Relaxed structures: Y2Si2O7

In Y2Si2O7, a fraction x of the Y atoms was replaced by Ga. Every composition used one cell of 11 atoms with 2 of these sites, and the atoms and the lattice relaxed.

YGaSi2O7 (C2), relaxed in PBEsol (VASP):
{"group": "C2", "cell": {"a": 6.555, "b": 8.398, "c": 4.618, "beta": 100.11}, "sites": [["Ga", "2a", 0, 0.3179, 0], ["O", "2b", 0, 0.935, 0.5], ["O", "4c", 0.1162, 0.5079, 0.2733], ["O", "4c", 0.2001, 0.1634, 0.2268], ["O", "4c", 0.2267, 0.348, 0.7898], ["Si", "4c", 0.2233, 0.9979, 0.4164], ["Y", "2a", 0, 0.7127, 0]]}

YGaSi2O7 (C2), relaxed in LDA (ABINIT):
{"group": "C2", "cell": {"a": 6.494, "b": 8.267, "c": 4.556, "beta": 99.87}, "sites": [["Ga", "2a", 0, 0.3178, 0], ["O", "2b", 0, 0.9332, 0.5], ["O", "4c", 0.1171, 0.5081, 0.2715], ["O", "4c", 0.1993, 0.1634, 0.2275], ["O", "4c", 0.2241, 0.3475, 0.7865], ["Si", "4c", 0.2238, 0.9978, 0.4186], ["Y", "2a", 0, 0.7155, 0]]}
